Relaxed structures: ZrN

In ZrN, one N atom in 18 was replaced by C or O. All runs used one cell of 36 atoms, in which the atoms and the lattice relaxed.

C substituting for N in ZrN (P63/mmc), 1 in 18, relaxed in PBE (VASP):
{"group": "R-3m", "cell": {"a": 9.594, "c": 16.512}, "sites": [["C", "3a", 0, 0, 0], ["N", "3b", 0, 0, 0.5], ["N", "6c", 0, 0, 0.1679], ["N", "6c", 0, 0, 0.3336], ["N", "18f", 0, 0.3348, 0], ["N", "18g", 0, 0.3316, 0.5], ["Zr", "18h", 0.1104, 0.5552, 0.5842], ["Zr", "18h", 0.1109, 0.2218, 0.5836], ["Zr", "18h", 0.1111, 0.5555, 0.9166]]}

O substituting for N in ZrN (P63/mmc), 1 in 18, relaxed in PBE (VASP):
{"group": "R-3m", "cell": {"a": 9.574, "c": 16.515}, "sites": [["N", "3b", 0, 0, 0.5], ["N", "6c", 0, 0, 0.165], ["N", "6c", 0, 0, 0.3332], ["N", "18f", 0, 0.332, 0], ["N", "18g", 0, 0.3341, 0.5], ["O", "3a", 0, 0, 0], ["Zr", "18h", 0.1085, 0.5542, 0.5814], ["Zr", "18h", 0.1107, 0.5554, 0.2499], ["Zr", "18h", 0.111, 0.222, 0.2502]]}
